Relaxed structures: Ta3Sn

The amount of In in Ta3Sn was varied, by putting it in place of one Sn atom in cells of 32 and 16 atoms. In each cell the atoms and the lattice relaxed.

Ta3Sn (Pm-3n), relaxed in LDA (VASP):
{"group": "Pm-3n", "cell": {"a": 5.228}, "sites": [["Sn", "2a", 0, 0, 0], ["Ta", "6c", 0, 0.5, 0.25]]}

In substituting for Sn in Ta3Sn (Pm-3n), 12.5% In, relaxed in LDA (VASP):
{"group": "Im-3", "cell": {"a": 10.457}, "sites": [["In", "2a", 0, 0, 0], ["Sn", "6b", 0, 0, 0.5], ["Sn", "8c", 0.25, 0.25, 0.25], ["Ta", "24g", 0, 0.1248, 0.2507], ["Ta", "24g", 0, 0.3747, 0.2495]]}

In substituting for Sn in Ta3Sn (Pm-3n), 25% In, relaxed in LDA (VASP):
{"group": "Fm-3", "cell": {"a": 10.459}, "sites": [["In", "4a", 0, 0, 0], ["Sn", "4b", 0, 0, 0.5], ["Sn", "8c", 0.25, 0.25, 0.25], ["Ta", "48h", 0, 0.1251, 0.2511]]}
